Relaxed structures: PbBi

Films of PbBi with (010) faces were cut to different thicknesses. Each has the bulk's composition, and bare surfaces. Indices refer to the conventional cell of the ordered crystal (P21/m). The in-plane lattice was held at the bulk's, and all atoms relaxed.

PbBi (P21/m), relaxed in PBEsol (VASP):
{"group": "P2_1/m", "cell": {"a": 3.39, "b": 4.525, "c": 8.256, "beta": 99.81}, "sites": [["Bi", "2e", 0.4216, 0.25, 0.3622], ["Pb", "2e", 0.2062, 0.25, 0.8805]]}

The (010) surface of PbBi (P21/m), 4.5 Å film, relaxed in PBEsol (VASP):
4
Lattice="8.3748 -0.2122 0 -0.7217 3.3126 0 0 0 15.2384" pbc="T T F"
Pb 0.648 0.998 6.423
Bi 5.525 0.085 6.87
Bi 2.128 3.016 8.368
Pb 7.005 2.102 8.815

The (010) surface of PbBi (P21/m), 9.0 Å film, relaxed in PBEsol (VASP):
8
Lattice="8.3748 -0.2122 0 -0.7217 3.3126 0 0 0 19.7151" pbc="T T F"
Bi 5.479 0.071 6.569
Pb 0.7 1.009 6.554
Bi 2.405 3.011 8.469
Pb 6.808 2.034 8.711
Pb 0.845 1.066 11.004
Bi 5.248 0.089 11.246
Bi 2.174 3.03 13.147
Pb 6.953 2.091 13.162

The (010) surface of PbBi (P21/m), 13.4 Å film, relaxed in PBEsol (VASP):
12
Lattice="8.3748 -0.2122 0 -0.7217 3.3126 0 0 0 24.1918" pbc="T T F"
Pb 0.604 0.963 6.45
Bi 5.523 0.053 6.622
Bi 2.339 2.939 8.426
Pb 6.92 2.051 8.759
Bi 5.214 0.013 10.942
Pb 0.877 1.066 11.105
Pb 6.776 2.035 13.087
Bi 2.439 3.087 13.25
Pb 0.733 1.05 15.432
Bi 5.314 0.161 15.766
Bi 2.13 3.047 17.569
Pb 7.05 2.137 17.742

The (010) surface of PbBi (P21/m), 17.9 Å film, relaxed in PBEsol (VASP):
16
Lattice="8.3748 -0.2122 0 -0.7217 3.3126 0 0 0 28.6685" pbc="T T F"
Bi 4.848 0.192 6.55
Pb 1.41 1.247 6.494
Pb 6.945 2.215 8.24
Bi 2.318 3.124 8.99
Bi 5.661 0.076 10.827
Pb 0.523 1.019 11.191
Bi 2.588 3.071 12.972
Pb 6.653 2.011 13.447
Pb 1.001 1.089 15.222
Bi 5.065 0.029 15.696
Pb 7.13 2.082 17.477
Bi 1.992 3.024 17.842
Bi 5.335 -0.024 19.679
Pb 0.708 0.885 20.429
Bi 2.805 2.909 22.119
Pb 6.243 1.853 22.175
